Relaxed structures: Cu3AsS4

Biaxial strain was applied to Cu3AsS4 in the (001) plane. Positive strain is tensile. The atoms and the rest of the lattice relaxed, so that the only stress is the imposed one.

Cu3AsS4 (Pmn21), relaxed in PBE (GPAW):
{"group": "Pmn2_1", "cell": {"a": 7.483, "b": 6.496, "c": 6.202}, "sites": [["As", "2a", 0, 0.8302, 0.9985], ["Cu", "2a", 0, 0.1606, 0.4971], ["Cu", "4b", 0.2496, 0.3287, 0.993], ["S", "2a", 0, 0.1595, 0.1247], ["S", "2a", 0, 0.8276, 0.6293], ["S", "4b", 0.2499, 0.338, 0.6222]]}

Cu3AsS4 (Pmn21), -1% biaxial strain in the (001) plane, relaxed in PBE (GPAW):
{"group": "Pmn2_1", "cell": {"a": 7.409, "b": 6.431, "c": 6.237}, "sites": [["As", "2a", 0, 0.8303, 0.9983], ["Cu", "2a", 0, 0.1603, 0.4953], ["Cu", "4b", 0.2498, 0.3283, 0.9908], ["S", "2a", 0, 0.1601, 0.1263], ["S", "2a", 0, 0.8276, 0.6315], ["S", "4b", 0.2495, 0.3382, 0.6236]]}

Cu3AsS4 (Pmn21), -0.5% biaxial strain in the (001) plane, relaxed in PBE (GPAW):
{"group": "Pmn2_1", "cell": {"a": 7.446, "b": 6.464, "c": 6.219}, "sites": [["As", "2a", 0, 0.8302, 0.9984], ["Cu", "2a", 0, 0.1605, 0.4962], ["Cu", "4b", 0.2497, 0.3285, 0.992], ["S", "2a", 0, 0.1598, 0.1255], ["S", "2a", 0, 0.8277, 0.6303], ["S", "4b", 0.2497, 0.3381, 0.6229]]}

Cu3AsS4 (Pmn21), +0.5% biaxial strain in the (001) plane, relaxed in PBE (GPAW):
{"group": "Pmn2_1", "cell": {"a": 7.521, "b": 6.528, "c": 6.185}, "sites": [["As", "2a", 0, 0.8301, 0.9987], ["Cu", "2a", 0, 0.1608, 0.4979], ["Cu", "4b", 0.2496, 0.3288, 0.9941], ["S", "2a", 0, 0.1591, 0.1239], ["S", "2a", 0, 0.8277, 0.6283], ["S", "4b", 0.2499, 0.6621, 0.1216]]}

Cu3AsS4 (Pmn21), +1% biaxial strain in the (001) plane, relaxed in PBE (GPAW):
{"group": "Pmn2_1", "cell": {"a": 7.558, "b": 6.561, "c": 6.168}, "sites": [["As", "2a", 0, 0.83, 0.9989], ["Cu", "2a", 0, 0.1608, 0.4987], ["Cu", "4b", 0.2495, 0.3289, 0.995], ["S", "2a", 0, 0.1589, 0.1231], ["S", "2a", 0, 0.8276, 0.6273], ["S", "4b", 0.2498, 0.6622, 0.121]]}

Cu3AsS4 (Pmn21), +1% biaxial strain in the (001) plane, other dimensions held, relaxed in PBE (GPAW):
{"group": "Pmn2_1", "cell": {"a": 7.558, "b": 6.561, "c": 6.202}, "sites": [["As", "2a", 0, 0.8301, 0.9987], ["Cu", "2a", 0, 0.1609, 0.498], ["Cu", "4b", 0.2497, 0.329, 0.9946], ["S", "2a", 0, 0.1589, 0.1234], ["S", "2a", 0, 0.8278, 0.628], ["S", "4b", 0.2498, 0.6623, 0.1214]]}
